Cubic Rb6OSeI2 from first principles

Rb6OSeI2 was built from Na6OSeI2 (Fm-3m) by replacing Na by Rb.

How was it computed?
Structure relaxed by HSE06 in the program VASP. Also run on that structure: LAK (VASP). Relaxed separately: r2SCAN (VASP) and the machine-learned potential SevenNet-l3i5.

Computing times, on virtual CPUs of a shared Intel Xeon server
Method | k-points | One run
HSE06 (VASP) | 3×3×3 | 8.4 min on 16 CPUs
r2SCAN (VASP) | 4×4×4 | 3.7 min on 2 CPUs
LAK (VASP) | 4×4×4 | 8.8 min on 1 CPU
MN12-L (VASP) | 4×4×4 | 23 min on 2 CPUs
TPSSh (VASP) | 2×2×2 | 3.4 min on 4 CPUs
SevenNet-l3i5 | n/a | under 1 s on 1 CPU
One run is the wall time to compute the 10-atom cell from scratch, at fixed geometry with those k-points, plus any analysis of its bands, orbitals and charges, which differs between methods. Semilocal runs correct the energies, forces and stresses of HSE06 (VASP) for a coarse k-mesh, and a single run's time leaves them out.

A machine-learned potential finds that this structure, once disturbed, distorts and gains at least 17 meV per atom. Spin-orbit coupling is left out of the properties listed below, though the crystal holds I. The formation energy's elemental references include the I2 molecule. The HSE06 k-mesh is coarse, which can put its gap about 0.05 eV off.

Where are the atoms?
Cubic, Fm-3m (No. 225), with a = 12.061 Å
O 4a (0, 0, 0)
Rb 24e (0, 0, 0.2297)
Se 4b (0, 0, 1/2)
I 8c (1/4, 1/4, 1/4)

Rb has 4 I at 4.27, 1 O at 2.77 and 1 Se at 3.26 Å.

What does the calculation predict?
Property | Method and value
Band gap (eV) | HSE06 gives 1.89, r2SCAN gives 1.29, LAK gives 1.04
Formation energy (eV/atom) | HSE06 gives −1.261, r2SCAN gives −1.400, SevenNet-l3i5 gives −1.200
Volume per atom (Å³) | HSE06 gives 43.86, r2SCAN gives 43.32, SevenNet-l3i5 gives 43.80
Harmonic-mean electron mass (m_e) | r2SCAN gives 0.342
Harmonic-mean hole mass (m_e) | r2SCAN gives 1.06
Highest TO phonon at Γ (cm⁻¹) | SevenNet-l3i5 gives 220

In HSE06 the gap is direct; the valence edge is mainly O p and Se p. Local-orbital LDA in the program SIESTA disagrees on the volume per atom, giving 39.07 Å³. MN12-L typically makes a semiconductor's gap 0.8 eV too narrow. MN12-L in the program VASP disagrees on the band gap, giving 0.39 eV.

What is known of its stability?
At 0 K, PBEsol in the program VASP finds it unstable against strain.